Relaxed structures: Ga3TeSe2

Biaxial strain was applied to Ga3TeSe2 in the (001) plane. Positive strain is tensile. Indices refer to the conventional cell of the ordered crystal (Cm). The atoms and the rest of the lattice relaxed, so that the only stress is the imposed one.

Ga3TeSe2 (Cm), relaxed in r2SCAN+D3(BJ):
{"group": "Cm", "cell": {"a": 16.601, "b": 3.871, "c": 12.333, "beta": 126.22}, "sites": [["Ga", "2a", 0.0645, 0, 0.9817], ["Ga", "2a", 0.1034, 0.5, 0.3488], ["Ga", "2a", 0.2414, 0.5, 0.3299], ["Ga", "2a", 0.2599, 0, 0.6711], ["Ga", "2a", 0.3972, 0, 0.652], ["Ga", "2a", 0.4354, 0.5, 0.017], ["Se", "2a", 0.0124, 0, 0.7486], ["Se", "2a", 0.0889, 0, 0.4618], ["Se", "2a", 0.3573, 0, 0.4262], ["Se", "2a", 0.4325, 0, 0.1407], ["Te", "2a", 0.197, 0.5, 0.0852], ["Te", "2a", 0.2459, 0.5, 0.803]]}

Ga3TeSe2 (Cm), relaxed in rVV10:
{"group": "Cm", "cell": {"a": 16.478, "b": 3.968, "c": 12.446, "beta": 125.09}, "sites": [["Ga", "2a", 0.0667, 0, 0.9812], ["Ga", "2a", 0.1016, 0.5, 0.3498], ["Ga", "2a", 0.2433, 0.5, 0.3298], ["Ga", "2a", 0.2577, 0, 0.6713], ["Ga", "2a", 0.3986, 0, 0.6512], ["Ga", "2a", 0.4339, 0.5, 0.0172], ["Se", "2a", 0.0157, 0, 0.7473], ["Se", "2a", 0.0848, 0, 0.463], ["Se", "2a", 0.3612, 0, 0.4251], ["Se", "2a", 0.4293, 0, 0.1417], ["Te", "2a", 0.2008, 0.5, 0.0847], ["Te", "2a", 0.2424, 0.5, 0.8038]]}

Ga3TeSe2 (Cm), relaxed in HSE06+D3(BJ):
{"group": "Cm", "cell": {"a": 16.084, "b": 3.839, "c": 12.05, "beta": 125.07}, "sites": [["Ga", "2a", 0.0658, 0, 0.9799], ["Ga", "2a", 0.1017, 0.5, 0.3513], ["Ga", "2a", 0.243, 0.5, 0.3293], ["Ga", "2a", 0.2585, 0, 0.6716], ["Ga", "2a", 0.3992, 0, 0.6499], ["Ga", "2a", 0.4337, 0.5, 0.0184], ["Se", "2a", 0.016, 0, 0.7455], ["Se", "2a", 0.0849, 0, 0.4654], ["Se", "2a", 0.3608, 0, 0.4224], ["Se", "2a", 0.4293, 0, 0.1436], ["Te", "2a", 0.2002, 0.5, 0.0831], ["Te", "2a", 0.243, 0.5, 0.8055]]}

Ga3TeSe2 (Cm), -1% biaxial strain in the (001) plane, relaxed in r2SCAN+D3(BJ):
{"group": "Cm", "cell": {"a": 16.431, "b": 3.833, "c": 12.283, "beta": 125.65}, "sites": [["Ga", "2a", 0.0652, 0, 0.9828], ["Ga", "2a", 0.1026, 0.5, 0.3492], ["Ga", "2a", 0.2407, 0.5, 0.3293], ["Ga", "2a", 0.2584, 0, 0.6708], ["Ga", "2a", 0.3971, 0, 0.6506], ["Ga", "2a", 0.4356, 0.5, 0.0195], ["Se", "2a", 0.0681, 0.5, 0.8577], ["Se", "2a", 0.1413, 0.5, 0.5746], ["Se", "2a", 0.4122, 0.5, 0.5365], ["Se", "2a", 0.4863, 0.5, 0.252], ["Te", "2a", 0.2547, 0, 0.1957], ["Te", "2a", 0.3019, 0, 0.9152]]}

Ga3TeSe2 (Cm), -1% biaxial strain in the (001) plane, relaxed in rVV10:
{"group": "Cm", "cell": {"a": 16.314, "b": 3.928, "c": 12.404, "beta": 124.48}, "sites": [["Ga", "2a", 0.0666, 0, 0.98], ["Ga", "2a", 0.1012, 0.5, 0.3504], ["Ga", "2a", 0.2435, 0.5, 0.3291], ["Ga", "2a", 0.2572, 0, 0.6709], ["Ga", "2a", 0.3988, 0, 0.6498], ["Ga", "2a", 0.4333, 0.5, 0.0174], ["Se", "2a", 0.0167, 0, 0.7466], ["Se", "2a", 0.0838, 0, 0.4647], ["Se", "2a", 0.3623, 0, 0.4242], ["Se", "2a", 0.4289, 0, 0.1433], ["Te", "2a", 0.2016, 0.5, 0.0843], ["Te", "2a", 0.242, 0.5, 0.8051]]}

Ga3TeSe2 (Cm), -1% biaxial strain in the (001) plane, relaxed in HSE06+D3(BJ):
{"group": "Cm", "cell": {"a": 15.924, "b": 3.801, "c": 12.001, "beta": 124.45}, "sites": [["Ga", "2a", 0.0656, 0, 0.9784], ["Ga", "2a", 0.1013, 0.5, 0.352], ["Ga", "2a", 0.243, 0.5, 0.3285], ["Ga", "2a", 0.2579, 0, 0.6712], ["Ga", "2a", 0.3993, 0, 0.6485], ["Ga", "2a", 0.4333, 0.5, 0.0187], ["Se", "2a", 0.0171, 0, 0.7447], ["Se", "2a", 0.084, 0, 0.4674], ["Se", "2a", 0.3619, 0, 0.4213], ["Se", "2a", 0.4289, 0, 0.1454], ["Te", "2a", 0.201, 0.5, 0.0826], ["Te", "2a", 0.2427, 0.5, 0.8071]]}

Ga3TeSe2 (Cm), -0.5% biaxial strain in the (001) plane, relaxed in r2SCAN+D3(BJ):
{"group": "Cm", "cell": {"a": 16.514, "b": 3.852, "c": 12.312, "beta": 125.96}, "sites": [["Ga", "2a", 0.0649, 0, 0.983], ["Ga", "2a", 0.1027, 0.5, 0.3485], ["Ga", "2a", 0.2405, 0.5, 0.3292], ["Ga", "2a", 0.2584, 0, 0.6703], ["Ga", "2a", 0.3968, 0, 0.651], ["Ga", "2a", 0.4355, 0.5, 0.0188], ["Se", "2a", 0.0679, 0.5, 0.8587], ["Se", "2a", 0.1419, 0.5, 0.574], ["Se", "2a", 0.4117, 0.5, 0.5376], ["Se", "2a", 0.4869, 0.5, 0.2515], ["Te", "2a", 0.2545, 0, 0.1966], ["Te", "2a", 0.3023, 0, 0.9148]]}

Ga3TeSe2 (Cm), -0.5% biaxial strain in the (001) plane, relaxed in rVV10:
{"group": "Cm", "cell": {"a": 16.396, "b": 3.948, "c": 12.428, "beta": 124.8}, "sites": [["Ga", "2a", 0.0667, 0, 0.9807], ["Ga", "2a", 0.1014, 0.5, 0.35], ["Ga", "2a", 0.2434, 0.5, 0.3295], ["Ga", "2a", 0.2574, 0, 0.671], ["Ga", "2a", 0.3987, 0, 0.6506], ["Ga", "2a", 0.4336, 0.5, 0.0172], ["Se", "2a", 0.0162, 0, 0.747], ["Se", "2a", 0.0842, 0, 0.4637], ["Se", "2a", 0.3618, 0, 0.4248], ["Se", "2a", 0.429, 0, 0.1424], ["Te", "2a", 0.2013, 0.5, 0.0846], ["Te", "2a", 0.2421, 0.5, 0.8043]]}

Ga3TeSe2 (Cm), -0.5% biaxial strain in the (001) plane, relaxed in HSE06+D3(BJ):
{"group": "Cm", "cell": {"a": 16.004, "b": 3.82, "c": 12.02, "beta": 124.74}, "sites": [["Ga", "2a", 0.0664, 0, 0.9814], ["Ga", "2a", 0.1008, 0.5, 0.3507], ["Ga", "2a", 0.2419, 0.5, 0.3285], ["Ga", "2a", 0.257, 0, 0.6711], ["Ga", "2a", 0.3984, 0, 0.6483], ["Ga", "2a", 0.4343, 0.5, 0.0209], ["Se", "2a", 0.0708, 0.5, 0.8554], ["Se", "2a", 0.1387, 0.5, 0.5782], ["Se", "2a", 0.4155, 0.5, 0.5336], ["Se", "2a", 0.4835, 0.5, 0.255], ["Te", "2a", 0.2571, 0, 0.1934], ["Te", "2a", 0.2995, 0, 0.9174]]}

Ga3TeSe2 (Cm), +0.5% biaxial strain in the (001) plane, relaxed in r2SCAN+D3(BJ):
{"group": "Cm", "cell": {"a": 16.68, "b": 3.891, "c": 12.359, "beta": 126.5}, "sites": [["Ga", "2a", 0.0645, 0, 0.9822], ["Ga", "2a", 0.1037, 0.5, 0.3486], ["Ga", "2a", 0.2413, 0.5, 0.3303], ["Ga", "2a", 0.2601, 0, 0.6712], ["Ga", "2a", 0.397, 0, 0.6526], ["Ga", "2a", 0.4357, 0.5, 0.0169], ["Se", "2a", 0.0118, 0, 0.7489], ["Se", "2a", 0.0894, 0, 0.4609], ["Se", "2a", 0.3567, 0, 0.4267], ["Se", "2a", 0.4329, 0, 0.1399], ["Te", "2a", 0.1965, 0.5, 0.0854], ["Te", "2a", 0.2462, 0.5, 0.8023]]}

Ga3TeSe2 (Cm), +0.5% biaxial strain in the (001) plane, relaxed in rVV10:
{"group": "Cm", "cell": {"a": 16.561, "b": 3.987, "c": 12.464, "beta": 125.36}, "sites": [["Ga", "2a", 0.0668, 0, 0.9817], ["Ga", "2a", 0.1019, 0.5, 0.3496], ["Ga", "2a", 0.2432, 0.5, 0.3301], ["Ga", "2a", 0.2581, 0, 0.6716], ["Ga", "2a", 0.3985, 0, 0.6517], ["Ga", "2a", 0.4342, 0.5, 0.0172], ["Se", "2a", 0.0151, 0, 0.7475], ["Se", "2a", 0.0854, 0, 0.4623], ["Se", "2a", 0.3605, 0, 0.4254], ["Se", "2a", 0.4296, 0, 0.141], ["Te", "2a", 0.2002, 0.5, 0.0847], ["Te", "2a", 0.2427, 0.5, 0.8033]]}

Ga3TeSe2 (Cm), +0.5% biaxial strain in the (001) plane, relaxed in HSE06+D3(BJ):
{"group": "Cm", "cell": {"a": 16.165, "b": 3.859, "c": 12.068, "beta": 125.34}, "sites": [["Ga", "2a", 0.0658, 0, 0.9804], ["Ga", "2a", 0.102, 0.5, 0.351], ["Ga", "2a", 0.2429, 0.5, 0.3297], ["Ga", "2a", 0.2588, 0, 0.6719], ["Ga", "2a", 0.399, 0, 0.6506], ["Ga", "2a", 0.4341, 0.5, 0.0183], ["Se", "2a", 0.0153, 0, 0.7458], ["Se", "2a", 0.0854, 0, 0.4645], ["Se", "2a", 0.3601, 0, 0.4228], ["Se", "2a", 0.4296, 0, 0.1429], ["Te", "2a", 0.1996, 0.5, 0.0831], ["Te", "2a", 0.2433, 0.5, 0.8051]]}

Ga3TeSe2 (Cm), +1% biaxial strain in the (001) plane, relaxed in r2SCAN+D3(BJ):
{"group": "Cm", "cell": {"a": 16.763, "b": 3.91, "c": 12.365, "beta": 126.67}, "sites": [["Ga", "2a", 0.0638, 0, 0.9828], ["Ga", "2a", 0.1032, 0.5, 0.3473], ["Ga", "2a", 0.2393, 0.5, 0.3283], ["Ga", "2a", 0.259, 0, 0.6697], ["Ga", "2a", 0.3959, 0, 0.6512], ["Ga", "2a", 0.4357, 0.5, 0.0177], ["Se", "2a", 0.0665, 0.5, 0.8601], ["Se", "2a", 0.1443, 0.5, 0.5737], ["Se", "2a", 0.4097, 0.5, 0.539], ["Se", "2a", 0.4891, 0.5, 0.2515], ["Te", "2a", 0.253, 0, 0.1976], ["Te", "2a", 0.3045, 0, 0.9151]]}

Ga3TeSe2 (Cm), +1% biaxial strain in the (001) plane, relaxed in rVV10:
{"group": "Cm", "cell": {"a": 16.643, "b": 4.007, "c": 12.495, "beta": 125.71}, "sites": [["Ga", "2a", 0.067, 0, 0.9826], ["Ga", "2a", 0.102, 0.5, 0.349], ["Ga", "2a", 0.2433, 0.5, 0.3306], ["Ga", "2a", 0.2581, 0, 0.6716], ["Ga", "2a", 0.3984, 0, 0.6526], ["Ga", "2a", 0.4344, 0.5, 0.0168], ["Se", "2a", 0.0145, 0, 0.7481], ["Se", "2a", 0.0857, 0, 0.4609], ["Se", "2a", 0.36, 0, 0.4264], ["Se", "2a", 0.4298, 0, 0.1398], ["Te", "2a", 0.2, 0.5, 0.0852], ["Te", "2a", 0.2427, 0.5, 0.8023]]}

Ga3TeSe2 (Cm), +1% biaxial strain in the (001) plane, relaxed in HSE06+D3(BJ):
{"group": "Cm", "cell": {"a": 16.245, "b": 3.878, "c": 12.098, "beta": 125.66}, "sites": [["Ga", "2a", 0.066, 0, 0.9812], ["Ga", "2a", 0.1022, 0.5, 0.3506], ["Ga", "2a", 0.2429, 0.5, 0.3301], ["Ga", "2a", 0.259, 0, 0.6719], ["Ga", "2a", 0.399, 0, 0.6514], ["Ga", "2a", 0.4343, 0.5, 0.0182], ["Se", "2a", 0.0148, 0, 0.7463], ["Se", "2a", 0.0859, 0, 0.4633], ["Se", "2a", 0.3596, 0, 0.4235], ["Se", "2a", 0.4298, 0, 0.1418], ["Te", "2a", 0.1993, 0.5, 0.0836], ["Te", "2a", 0.2434, 0.5, 0.8041]]}

Ga3TeSe2 (Cm), +1% biaxial strain in the (001) plane, other dimensions held, relaxed in r2SCAN+D3(BJ):
{"group": "Cm", "cell": {"a": 16.763, "b": 3.91, "c": 12.374, "beta": 126.48}, "sites": [["Ga", "2a", 0.0642, 0, 0.9819], ["Ga", "2a", 0.104, 0.5, 0.3488], ["Ga", "2a", 0.2408, 0.5, 0.33], ["Ga", "2a", 0.2607, 0, 0.6717], ["Ga", "2a", 0.3967, 0, 0.6525], ["Ga", "2a", 0.4363, 0.5, 0.0174], ["Se", "2a", 0.0107, 0, 0.7482], ["Se", "2a", 0.0907, 0, 0.4615], ["Se", "2a", 0.3554, 0, 0.426], ["Se", "2a", 0.4339, 0, 0.1404], ["Te", "2a", 0.1952, 0.5, 0.0846], ["Te", "2a", 0.2475, 0.5, 0.803]]}

Ga3TeSe2 (Cm), +1% biaxial strain in the (001) plane, other dimensions held, relaxed in rVV10:
{"group": "Cm", "cell": {"a": 16.643, "b": 4.007, "c": 12.487, "beta": 125.36}, "sites": [["Ga", "2a", 0.0665, 0, 0.9816], ["Ga", "2a", 0.1021, 0.5, 0.3496], ["Ga", "2a", 0.2428, 0.5, 0.3299], ["Ga", "2a", 0.2585, 0, 0.6719], ["Ga", "2a", 0.3982, 0, 0.6517], ["Ga", "2a", 0.4346, 0.5, 0.0175], ["Se", "2a", 0.0141, 0, 0.7471], ["Se", "2a", 0.0865, 0, 0.4626], ["Se", "2a", 0.3593, 0, 0.425], ["Se", "2a", 0.4305, 0, 0.1412], ["Te", "2a", 0.1991, 0.5, 0.0842], ["Te", "2a", 0.2437, 0.5, 0.8036]]}

Ga3TeSe2 (Cm), +1% biaxial strain in the (001) plane, other dimensions held, relaxed in HSE06+D3(BJ):
{"group": "Cm", "cell": {"a": 16.245, "b": 3.878, "c": 12.093, "beta": 125.36}, "sites": [["Ga", "2a", 0.0656, 0, 0.9804], ["Ga", "2a", 0.1023, 0.5, 0.3511], ["Ga", "2a", 0.2425, 0.5, 0.3295], ["Ga", "2a", 0.2592, 0, 0.6723], ["Ga", "2a", 0.3988, 0, 0.6506], ["Ga", "2a", 0.4345, 0.5, 0.0187], ["Se", "2a", 0.0144, 0, 0.7454], ["Se", "2a", 0.0866, 0, 0.4648], ["Se", "2a", 0.3589, 0, 0.4224], ["Se", "2a", 0.4304, 0, 0.143], ["Te", "2a", 0.1986, 0.5, 0.0826], ["Te", "2a", 0.2443, 0.5, 0.8053]]}
